Relaxed structures: As

The crystal structure of As was changed from Pm-3m to Im-3m, P63/mmc, R-3m or P21/m. The composition was held, and the atoms and the lattice relaxed within each structure's symmetry.

As (Im-3m), unstable to distortion according to a learned potential, relaxed in r2SCAN+D3(BJ) (VASP):
{"group": "Im-3m", "cell": {"a": 3.318}, "sites": [["As", "2a", 0, 0, 0]]}

As (Im-3m), unstable to distortion according to a learned potential, relaxed in LDA (Quantum ESPRESSO):
{"group": "Im-3m", "cell": {"a": 3.296}, "sites": [["As", "2a", 0, 0, 0]]}

As (P63/mmc), unstable to distortion according to a learned potential, relaxed in r2SCAN+D3(BJ) (VASP):
{"group": "P6_3/mmc", "cell": {"a": 3.609, "c": 3.534}, "sites": [["As", "2c", "1/3", "2/3", 0.25]]}

As (P63/mmc), unstable to distortion according to a learned potential, relaxed in PBE+D3(BJ) (VASP):
{"group": "P6_3/mmc", "cell": {"a": 3.591, "c": 3.554}, "sites": [["As", "2c", "1/3", "2/3", 0.25]]}

As (P63/mmc), unstable to distortion according to a learned potential, relaxed in LDA (Quantum ESPRESSO):
{"group": "P6_3/mmc", "cell": {"a": 3.578, "c": 3.528}, "sites": [["As", "2c", "1/3", "2/3", 0.25]]}

As (R-3m), relaxed in r2SCAN+D3(BJ) (VASP):
{"group": "R-3m", "cell": {"a": 3.758, "c": 10.592}, "sites": [["As", "6c", 0, 0, 0.2733]]}

As (P4/mmm), unstable to distortion according to a learned potential, relaxed in r2SCAN+D3(BJ) (VASP):
{"group": "P4/mmm", "cell": {"a": 2.684, "c": 2.7}, "sites": [["As", "1b", 0, 0, 0.5]]}

As (started in P4/mmm), unstable to distortion according to a learned potential, relaxed in PBE+D3(BJ) (VASP):
{"group": "Pm-3m", "cell": {"a": 2.693}, "sites": [["As", "1b", 0.5, 0.5, 0.5]]}

As (P4/mmm), unstable to distortion according to a learned potential, relaxed in LDA (Quantum ESPRESSO):
{"group": "P4/mmm", "cell": {"a": 2.676, "c": 2.688}, "sites": [["As", "1b", 0, 0, 0.5]]}
